Relaxed structures: WMo3

Films of WMo3 with (010) faces were cut to different thicknesses. Each has the bulk's composition, and bare surfaces. Indices refer to the conventional cell of the ordered crystal (Immm). On the cubic axes of the simpler crystal in which Mo and W aren't told apart, (010) is of the type {110}. The in-plane lattice was held at the bulk's, and all atoms relaxed.

The (010) surface of WMo3 (Immm), 4.4 Å film, relaxed in PBEsol (GPAW):
8
Lattice="8.8699 0 0 0 3.1311 0 0 0 15.2206" pbc="T T F"
W 0 0 6.619
Mo 4.435 0 6.583
Mo 2.215 1.566 6.599
Mo 6.655 1.566 6.599
Mo 2.22 0 8.621
Mo 6.65 0 8.621
Mo 0 1.566 8.638
W 4.435 1.566 8.601

The (010) surface of WMo3 (Immm), 6.7 Å film, relaxed in PBEsol (GPAW):
12
Lattice="8.8699 0 0 0 3.1311 0 0 0 17.4413" pbc="T T F"
W 0 0 6.572
Mo 4.435 0 6.587
Mo 2.205 1.566 6.578
Mo 6.665 1.566 6.578
Mo 2.212 0 8.721
Mo 6.658 0 8.721
Mo 0 1.566 8.721
W 4.435 1.566 8.721
W 0 0 10.87
Mo 4.435 0 10.854
Mo 2.205 1.566 10.863
Mo 6.665 1.566 10.863

The (010) surface of WMo3 (Immm), 8.9 Å film, relaxed in PBEsol (GPAW):
16
Lattice="8.8699 0 0 0 3.1311 0 0 0 19.6619" pbc="T T F"
W 0 0 6.588
Mo 4.435 0 6.576
Mo 2.203 1.566 6.583
Mo 6.666 1.566 6.583
Mo 2.217 0 8.711
Mo 6.653 0 8.711
Mo 0 1.566 8.735
W 4.435 1.566 8.704
Mo 4.435 0 10.927
W 0 0 10.958
Mo 2.218 1.566 10.951
Mo 6.652 1.566 10.951
Mo 2.232 0 13.079
Mo 6.638 0 13.079
Mo 0 1.566 13.085
W 4.435 1.566 13.074
